Cubic Be4FeSn from first principles

This crystal was derived from Be4FeSi (F-43m) by replacing Si by Sn.

How was it computed?
We optimised the atoms and lattice with plane-wave r2SCAN in VASP, keeping the symmetry. We then ran the hybrid HSE06 (VASP) on the result. For comparison we relaxed it with PBEsol (GPAW).

Computing times, on virtual CPUs of a shared Intel Xeon server
Method | k-points | One run
r2SCAN (VASP) | 10×10×10 | not given
PBEsol (GPAW) | 10×10×10 | 30 s on 2 CPUs
LAK (VASP) | 10×10×10 | not given
HSE06 (VASP) | 6×6×6 | not given
B1WC (VASP) | 4×4×4 | not given
RPA@r2SCAN (VASP) | n/a | not given
PBEsol+DMFT (w2dynamics) | 16×16×16 | not given
One run is the wall time to compute the 6-atom cell from scratch, at fixed geometry with those k-points, plus any analysis of its bands, orbitals and charges, which differs between methods. Semilocal runs correct the energies, forces and stresses of B1WC (VASP) for a coarse k-mesh, and a single run's time leaves them out. The RPA's time for a cell covers about twenty starts of its program, on the primitive cell and several k-meshes, which count as one run. DMFT's k-points and times are for primitive cells, which can have fewer atoms, and one run covers its bands and all the iterations of its loop.

The properties listed below are for a state with no moment on Fe.

What does the calculation predict?
Property | r2SCAN | HSE06 | PBEsol
Band gap (eV) | 0.49 | 0.66 | 0.29
Formation energy (eV/atom) | 0.110 | n/a | −0.029
Volume per atom (Å³) | 9.90 | n/a | 9.88
Bulk modulus (GPa) | 156 | n/a | 154
Harmonic-mean electron mass (m_e) | 0.178 | n/a | n/a
Harmonic-mean hole mass (m_e) | 0.41 | n/a | n/a

In r2SCAN the gap is indirect; the valence edge is mainly Be p and Fe d; the conduction edge is mainly Sn s and Be s. The hybrid B1WC in the program VASP disagrees on the band gap, giving 1.09 eV. Local-orbital LDA in the program GPAW disagrees on the band gap, giving 0.00 eV. Dynamical mean-field theory (PBEsol+DMFT in w2dynamics; U = 6.6 eV and J = 0.82 eV on Fe d) describes the paramagnet at 600 K. Such results depend on U and J, and a gap is typically 0.6 eV off. The paramagnet is an insulator, whose states are 67% Fe d just below the gap and 55% just above. It has a gap of about 0.3 eV and no large unscreened d moment.

What is known of its stability?
At 0 K, PBEsol finds no imaginary vibration at the zone centre. In r2SCAN it is unstable against its elements. The RPA's numerical error is about 5 meV per atom in a crystal with a clear gap and 15 in one without, or at times three times that, so it doesn't resolve smaller differences. Its formation energies count from magnetic elements whose own energies can be 0.1 to 0.2 eV per atom off. In RPA@r2SCAN (VASP), at the r2SCAN geometry, this crystal's formation energy from the elements is −0.007 eV/atom.

Where are the atoms?
The crystal is cubic (F-43m). Its primitive cell in POSCAR format:
Be4FeSn
1.0
0 3.0971 3.0971
3.0971 0 3.0971
3.0971 3.0971 0
Be Sn Fe
4 1 1
Direct
0.3728 0.8816 0.3728
0.3728 0.3728 0.8816
0.3728 0.3728 0.3728
0.8816 0.3728 0.3728
0.75 0.75 0.75
0 0 0